Relaxed structures: InCuH2O2

Hydrostatic pressure was applied to InCuH2O2. The atoms and the lattice relaxed at each pressure.

InCuH2O2 (C2), at 4 GPa, relaxed in PBEsol (VASP):
{"group": "C2", "cell": {"a": 8.223, "b": 5.397, "c": 2.808, "beta": 90.11}, "sites": [["Cu", "2b", 0, 0.322, 0.5], ["H", "4c", 0.2216, 0.2088, 0.0303], ["In", "2b", 0, 0.8274, 0.5], ["O", "4c", 0.214, 0.3053, 0.329]]}

InCuH2O2 (C2), at 8 GPa, relaxed in PBEsol (VASP):
{"group": "C2", "cell": {"a": 7.832, "b": 5.075, "c": 2.954, "beta": 96.88}, "sites": [["Cu", "2b", 0, 0.6556, 0.5], ["H", "4c", 0.2366, 0.8429, 0.9572], ["In", "2b", 0, 0.1539, 0.5], ["O", "4c", 0.2187, 0.6635, 0.8177]]}

InCuH2O2 (C2), at 12 GPa, relaxed in PBEsol (VASP):
{"group": "C2", "cell": {"a": 7.813, "b": 5.003, "c": 2.868, "beta": 96.0}, "sites": [["Cu", "2b", 0, 0.6543, 0.5], ["H", "4c", 0.2372, 0.8442, 0.96], ["In", "2b", 0, 0.1529, 0.5], ["O", "4c", 0.2194, 0.6633, 0.8115]]}
